Relaxed structures: Ga3Al2P2Sb3

Shear strain was applied to Ga3Al2P2Sb3 between [11-20] and [1-100]. The strain is the decrease of the right angle between them, in hundredths of a radian. Indices refer to the conventional cell of the ordered crystal (R3m). Only the atoms relaxed in the strained cells.

Ga3Al2P2Sb3 (R3m), relaxed in r2SCAN:
{"group": "R3m", "cell": {"a": 4.15, "c": 50.906}, "sites": [["Al", "3a", 0, 0, 0.5999], ["Al", "3a", 0, 0, 0.9933], ["Ga", "3a", 0, 0, 0.2066], ["Ga", "3a", 0, 0, 0.3982], ["Ga", "3a", 0, 0, 0.8023], ["P", "3a", 0, 0, 0.2532], ["P", "3a", 0, 0, 0.6467], ["Sb", "3a", 0, 0, 0.0457], ["Sb", "3a", 0, 0, 0.45], ["Sb", "3a", 0, 0, 0.8541]]}

Ga3Al2P2Sb3 (R3m), relaxed in r2SCAN+rVV10:
{"group": "R3m", "cell": {"a": 4.136, "c": 50.741}, "sites": [["Al", "3a", 0, 0, 0.0067], ["Al", "3a", 0, 0, 0.4002], ["Ga", "3a", 0, 0, 0.1977], ["Ga", "3a", 0, 0, 0.6017], ["Ga", "3a", 0, 0, 0.7934], ["P", "3a", 0, 0, 0.3533], ["P", "3a", 0, 0, 0.7468], ["Sb", "3a", 0, 0, 0.146], ["Sb", "3a", 0, 0, 0.55], ["Sb", "3a", 0, 0, 0.9543]]}

Ga3Al2P2Sb3 (R3m), relaxed in HISS:
{"group": "R3m", "cell": {"a": 4.129, "c": 50.66}, "sites": [["Al", "3a", 0, 0, 0.5999], ["Al", "3a", 0, 0, 0.9934], ["Ga", "3a", 0, 0, 0.2065], ["Ga", "3a", 0, 0, 0.3983], ["Ga", "3a", 0, 0, 0.8023], ["P", "3a", 0, 0, 0.2531], ["P", "3a", 0, 0, 0.6467], ["Sb", "3a", 0, 0, 0.0458], ["Sb", "3a", 0, 0, 0.45], ["Sb", "3a", 0, 0, 0.854]]}

Ga3Al2P2Sb3 (R3m), +2.25% shear strain between [11-20] and [1-100], relaxed in r2SCAN:
10
Lattice="-2.1153 -3.6172 0 -2.0345 3.5705 0 2.0884 1.2213 -16.9687" pbc="T T T"
Al -2.056 1.174 -16.628
P 0.025 2.396 -15.95
Al 0.025 2.396 -13.568
P -0.01 0 -12.892
Ga 0.005 0 -10.519
Sb -2.074 1.175 -9.54
Ga -2.05 1.175 -6.906
Sb -2.095 -1.221 -5.937
Ga -2.074 -1.222 -3.303
Sb -0.003 0 -2.327

Ga3Al2P2Sb3 (R3m), +2.25% shear strain between [11-20] and [1-100], relaxed in PBEsol:
10
Lattice="-2.1095 -3.6071 0 -2.0288 3.5606 0 2.0826 1.2179 -16.9099" pbc="T T T"
Al -2.047 1.17 -16.562
P 0.025 2.388 -15.898
Al 0.024 2.39 -13.52
P -0.013 0.001 -12.854
Ga 0.006 -0.001 -10.488
Sb -2.068 1.171 -9.509
Ga -2.044 1.172 -6.884
Sb -2.09 -1.217 -5.914
Ga -2.067 -1.218 -3.289
Sb -0.004 0.001 -2.314

Ga3Al2P2Sb3 (R3m), +2.25% shear strain between [11-20] and [1-100], relaxed in r2SCAN+rVV10:
10
Lattice="-2.1081 -3.6049 0 -2.0276 3.5583 0 2.0813 1.2171 -16.9135" pbc="T T T"
Al -2.048 1.17 -16.574
P 0.024 2.388 -15.9
Al 0.025 2.388 -13.522
P -0.011 0 -12.849
Ga 0.005 0 -10.483
Sb -2.067 1.171 -9.506
Ga -2.043 1.171 -6.884
Sb -2.088 -1.217 -5.918
Ga -2.065 -1.217 -3.295
Sb -0.003 0 -2.321

Ga3Al2P2Sb3 (R3m), +2.25% shear strain between [11-20] and [1-100], relaxed in HSE06:
10
Lattice="-2.1161 -3.6184 0 -2.0352 3.5717 0 2.0891 1.2217 -16.9817" pbc="T T T"
Al -2.057 1.174 -16.639
P 0.024 2.397 -15.963
Al 0.025 2.397 -13.583
P -0.01 0 -12.908
Ga 0.006 0 -10.531
Sb -2.074 1.175 -9.549
Ga -2.051 1.175 -6.911
Sb -2.096 -1.222 -5.939
Ga -2.074 -1.222 -3.3
Sb -0.003 0 -2.323

Ga3Al2P2Sb3 (R3m), +2.25% shear strain between [11-20] and [1-100], relaxed in HISS:
10
Lattice="-2.1049 -3.5993 0 -2.0244 3.5529 0 2.0781 1.2153 -16.886" pbc="T T T"
Al -2.047 1.168 -16.552
P 0.023 2.384 -15.873
Al 0.026 2.384 -13.502
P -0.009 0 -12.823
Ga 0.006 0 -10.462
Sb -2.063 1.169 -9.491
Ga -2.04 1.169 -6.871
Sb -2.085 -1.215 -5.91
Ga -2.064 -1.216 -3.289
Sb -0.004 0 -2.323

Ga3Al2P2Sb3 (R3m), +4.5% shear strain between [11-20] and [1-100], relaxed in r2SCAN:
10
Lattice="-2.1558 -3.6405 0 -1.9941 3.5472 0 2.1019 1.2446 -16.9687" pbc="T T T"
Al -2.037 1.149 -16.628
P 0.049 2.395 -15.95
Al 0.049 2.395 -13.569
P -0.02 0.001 -12.891
Ga 0.011 0.001 -10.519
Sb -2.072 1.153 -9.54
Ga -2.026 1.151 -6.906
Sb -2.116 -1.244 -5.937
Ga -2.072 -1.246 -3.303
Sb -0.006 0 -2.327

Ga3Al2P2Sb3 (R3m), +4.5% shear strain between [11-20] and [1-100], relaxed in PBEsol:
10
Lattice="-2.1498 -3.6304 0 -1.9885 3.5373 0 2.096 1.2412 -16.9099" pbc="T T T"
Al -2.027 1.146 -16.55
P 0.044 2.391 -15.898
Al 0.049 2.388 -13.521
P -0.027 0.002 -12.861
Ga 0.011 0 -10.498
Sb -2.072 1.149 -9.512
Ga -2.016 1.147 -6.89
Sb -2.11 -1.242 -5.911
Ga -2.06 -1.242 -3.284
Sb -0.003 0 -2.306

Ga3Al2P2Sb3 (R3m), +4.5% shear strain between [11-20] and [1-100], relaxed in r2SCAN+rVV10:
10
Lattice="-2.1484 -3.6281 0 -1.9873 3.5351 0 2.0947 1.2404 -16.9135" pbc="T T T"
Al -2.028 1.145 -16.574
P 0.049 2.387 -15.9
Al 0.049 2.387 -13.522
P -0.022 0.001 -12.849
Ga 0.01 0.001 -10.483
Sb -2.067 1.149 -9.506
Ga -2.018 1.147 -6.884
Sb -2.109 -1.239 -5.917
Ga -2.063 -1.241 -3.295
Sb -0.005 0 -2.321

Ga3Al2P2Sb3 (R3m), +4.5% shear strain between [11-20] and [1-100], relaxed in HSE06:
10
Lattice="-2.1565 -3.6418 0 -1.9947 3.5484 0 2.1026 1.2451 -16.9817" pbc="T T T"
Al -2.039 1.149 -16.639
P 0.048 2.396 -15.963
Al 0.05 2.396 -13.583
P -0.019 0.001 -12.907
Ga 0.011 0.001 -10.531
Sb -2.073 1.154 -9.549
Ga -2.026 1.152 -6.911
Sb -2.116 -1.244 -5.939
Ga -2.072 -1.246 -3.301
Sb -0.006 0 -2.323

Ga3Al2P2Sb3 (R3m), +4.5% shear strain between [11-20] and [1-100], relaxed in HISS:
10
Lattice="-2.1451 -3.6225 0 -1.9842 3.5296 0 2.0915 1.2385 -16.886" pbc="T T T"
Al -2.028 1.143 -16.553
P 0.047 2.384 -15.873
Al 0.051 2.383 -13.502
P -0.018 0.001 -12.822
Ga 0.012 0.001 -10.462
Sb -2.06 1.147 -9.491
Ga -2.016 1.145 -6.871
Sb -2.105 -1.238 -5.91
Ga -2.064 -1.239 -3.289
Sb -0.008 0 -2.323

Ga3Al2P2Sb3 (R3m), +6.75% shear strain between [11-20] and [1-100], relaxed in r2SCAN:
10
Lattice="-2.1962 -3.6639 0 -1.9536 3.5238 0 2.1153 1.268 -16.9687" pbc="T T T"
Al -2.018 1.122 -16.625
P 0.073 2.395 -15.95
Al 0.074 2.394 -13.57
P -0.03 0.004 -12.892
Ga 0.017 0.002 -10.522
Sb -2.071 1.132 -9.541
Ga -2.001 1.128 -6.908
Sb -2.137 -1.266 -5.936
Ga -2.069 -1.27 -3.302
Sb -0.009 0 -2.325

Ga3Al2P2Sb3 (R3m), +6.75% shear strain between [11-20] and [1-100], relaxed in PBEsol:
10
Lattice="-2.1901 -3.6537 0 -1.9482 3.514 0 2.1095 1.2644 -16.9099" pbc="T T T"
Al -2.006 1.12 -16.549
P 0.069 2.391 -15.898
Al 0.074 2.388 -13.521
P -0.039 0.004 -12.861
Ga 0.016 0 -10.499
Sb -2.071 1.127 -9.512
Ga -1.991 1.124 -6.89
Sb -2.131 -1.264 -5.911
Ga -2.059 -1.266 -3.284
Sb -0.007 0.001 -2.306

Ga3Al2P2Sb3 (R3m), +6.75% shear strain between [11-20] and [1-100], relaxed in r2SCAN+rVV10:
10
Lattice="-2.1887 -3.6514 0 -1.947 3.5118 0 2.1081 1.2637 -16.9135" pbc="T T T"
Al -2.008 1.119 -16.563
P 0.069 2.389 -15.9
Al 0.074 2.386 -13.524
P -0.035 0.004 -12.855
Ga 0.016 0.001 -10.493
Sb -2.069 1.127 -9.509
Ga -1.99 1.123 -6.89
Sb -2.13 -1.263 -5.914
Ga -2.058 -1.265 -3.291
Sb -0.007 0 -2.314

Ga3Al2P2Sb3 (R3m), +6.75% shear strain between [11-20] and [1-100], relaxed in HSE06:
10
Lattice="-2.197 -3.6651 0 -1.9543 3.525 0 2.1161 1.2684 -16.9817" pbc="T T T"
Al -2.021 1.123 -16.643
P 0.072 2.395 -15.963
Al 0.076 2.395 -13.584
P -0.027 0.002 -12.905
Ga 0.017 0.003 -10.528
Sb -2.07 1.133 -9.547
Ga -2.003 1.128 -6.91
Sb -2.137 -1.267 -5.939
Ga -2.072 -1.271 -3.302
Sb -0.01 -0.001 -2.324

Ga3Al2P2Sb3 (R3m), +6.75% shear strain between [11-20] and [1-100], relaxed in HISS:
10
Lattice="-2.1853 -3.6458 0 -1.944 3.5064 0 2.1049 1.2617 -16.886" pbc="T T T"
Al -2.011 1.117 -16.557
P 0.072 2.383 -15.873
Al 0.076 2.382 -13.502
P -0.026 0.002 -12.82
Ga 0.018 0.003 -10.459
Sb -2.057 1.127 -9.489
Ga -1.993 1.122 -6.869
Sb -2.125 -1.26 -5.91
Ga -2.064 -1.264 -3.291
Sb -0.012 -0.001 -2.325
